Hexagonal BaNi3Zn2 from first principles

The starting structure is a calculated one from the Alexandria database (agm002348505).

r2SCAN: meta-GGA DFT (our DFT code), gave the structure
HSE06: hybrid DFT (our DFT code), relaxed for itself

Computing times, on virtual CPUs of a shared AMD EPYC server
Method | k-points | One run
r2SCAN (our DFT code) | 8×8×9 | 32 s on 1 CPU
LAK (VASP) | 8×8×9 | not given
TM (VASP) | 8×8×9 | not given
HSE06 (our DFT code) | 7×7×7 | 34 s on 4 CPUs
HSE12s (our DFT code) | 7×7×7 | 42 s on 4 CPUs
PBEsol+DMFT (w2dynamics) | 14×12×12 | not given
One run is the wall time to compute the 6-atom cell from scratch, at fixed geometry with those k-points, plus any analysis of its bands, orbitals and charges, which differs between methods. DMFT's k-points and times are for primitive cells, which can have fewer atoms, and one run covers its bands and all the iterations of its loop.

The properties listed below are for a state with no moment on Ni. The plasma energy is the unscreened one, from the bands' slopes on the Fermi surface, which was sampled on a fine grid of its own, and not on the k-mesh. It is not the plasmon's energy, which is shifted by transitions between bands. Among metals that have been measured, Drude fits to optical data mostly come within 10% of such values for simple and noble metals. They are up to about 40% lower for transition metals and their compounds, and lower still for strongly correlated ones. The mean over directions is a root mean square, and can be far from the value in any one direction: here the values in the basal plane and along c differ by a factor of up to 2.1. The resistivity is only the part that phonons cause in a perfect, ordered crystal, by the Boltzmann equation with harmonic phonons and no thermal expansion. In tests, half of 74 compounds measured 1.1 to 2 times r2SCAN's value, or 1.2 to 2.1 times PBEsol's, in part from their defects. A quarter measured more, carbides often several times as much, and a few about a third less than was computed. The mean over directions is the inverse of the mean conductivity, and is near a polycrystal's value. HSE06 tends to make a metal's bands too wide and its moments too large, so a GGA is often nearer to measurement.

Formation energy (eV/atom): r2SCAN gives −0.108, HSE06 gives −0.118
Volume per atom (Å³): r2SCAN gives 16.16, HSE06 gives 16.44
Resistivity from phonons at 300 K (mean over directions), in μΩ cm: r2SCAN gives 15.4
Drude plasma energy (mean over directions), in eV: r2SCAN gives 4.44

It has no band gap in r2SCAN. It has none in HSE06 or HSE12s either. Dynamical mean-field theory (PBEsol+DMFT in w2dynamics; U = 8.5 eV and J = 0.93 eV on Ni d) describes the paramagnet at 600 K. Such results depend on U and J. The paramagnet is a Fermi liquid. It has a mass enhancement of 1.3 and no large unscreened d moment.

At 0 K, r2SCAN finds no imaginary vibration in a supercell of 96 atoms.

data_BaNi3Zn2
_symmetry_space_group_name_H-M 'P6/mmm'
_symmetry_Int_Tables_number 191
_cell_length_a 5.405
_cell_length_b 5.405
_cell_length_c 3.832
_cell_angle_alpha 90
_cell_angle_beta 90
_cell_angle_gamma 120
loop_
_atom_site_label
_atom_site_fract_x
_atom_site_fract_y
_atom_site_fract_z
Ni1 0 0.5 0.5
Zn1 0.3333 0.6667 0
Ba1 0 0 0